Tetragonal NbSbO5 from first principles

This crystal was built from NbPO5 (P4/n) by replacing P by Sb.

Method
We optimised the atoms and lattice with plane-wave HSE06 in VASP, keeping the symmetry. For comparison we relaxed it with r2SCAN (VASP) and the machine-learned potential PET-MAD-S 1.6.

Computing times, on virtual CPUs of a shared Intel Xeon server
Method | k-points | One run
HSE06 (VASP) | 3×3×4 | 17 min on 16 CPUs
r2SCAN (VASP) | 4×4×6 | 4.8 min on 2 CPUs
SCAN+rVV10 (VASP) | 4×4×6 | 3.7 min on 2 CPUs
DSH (VASP) | 2×2×3 | 5.3 min on 8 CPUs
HSE06+BSE (VASP) | 4×4×6 | 23 min on 16 CPUs
PET-MAD-S 1.6 | n/a | under 1 s on 1 CPU
One run is the wall time to compute the 14-atom cell from scratch, at fixed geometry with those k-points, plus any analysis of its bands, orbitals and charges, which differs between methods. One run of DSH (VASP) leaves out the run for its permittivity. Semilocal runs correct the energies, forces and stresses of HSE06 (VASP) for a coarse k-mesh, and a single run's time leaves them out. The time of a method with +BSE in its name includes its semilocal bands and screening, but not the run whose gap it borrows.

A machine-learned potential finds that this structure, once disturbed, distorts and gains at least 8 meV per atom. Spin-orbit coupling is left out of the properties listed below, though the crystal holds Sb. The HSE06 k-mesh is coarse, which can put its gap about 0.05 eV off.

Structure
The crystal is tetragonal (P4/nmm). Its primitive cell in POSCAR format:
NbSbO5
1.0
7.0291 0 0
0 7.0291 0
0 0 4.0265
O Sb Nb
10 2 2
Direct
0.5 0 0.7454
0 0.5 0.2546
0.2796 0.5 0.7443
0.2204 0 0.2557
0 0.7796 0.7443
0.5 0.7204 0.2557
0.7204 0.5 0.7443
0.7796 0 0.2557
0 0.2204 0.7443
0.5 0.2796 0.2557
0.5 0.5 0
0 0 0
0.5 0 0.3054
0 0.5 0.6946

Properties
Band gap (eV): HSE06 gives 4.00, r2SCAN gives 2.74
Formation energy (eV/atom): HSE06 gives −1.942, r2SCAN gives −2.077
Volume per atom (Å³): HSE06 gives 14.21, r2SCAN gives 14.18, PET-MAD-S 1.6 gives 14.15
Bulk modulus (GPa): PET-MAD-S 1.6 gives 101
Harmonic-mean electron mass (m_e): r2SCAN gives 0.451
Harmonic-mean hole mass (m_e): r2SCAN gives 2.70

In HSE06 the gap is indirect; the valence edge is mainly O p. The hybrid DSH in the program VASP disagrees on the band gap, giving 5.12 eV. Excitons were added by the Bethe-Salpeter equation (HSE06+BSE, in VASP), on r2SCAN bands moved rigidly to the gap of HSE06. In tests, such excitons' binding energies lay 10 to 90% above those of published calculations. The ions are held still. In a polar crystal their screening weakens the real binding, at times severalfold if it is well under 1 eV. The equation's k-mesh and limited bands can put its refractive index 5% off, or 10% near the absorption edge. HSE06's gap is often 1 to 3 eV too narrow in a wide-gap crystal, and about 1 eV in a thin film, which puts the excitons too low by as much, and an index up to 15% too high. In HSE06+BSE, the lowest direct exciton's binding energy is 0.54 eV and the mean refractive index at 589 nm is 2.13. The binding energy counts from the smallest direct gap, and that exciton is dark or weak.

Stability
At 0 K, PET-MAD-S 1.6 finds it unstable, with imaginary vibration at the zone centre (down to 99i cm⁻¹).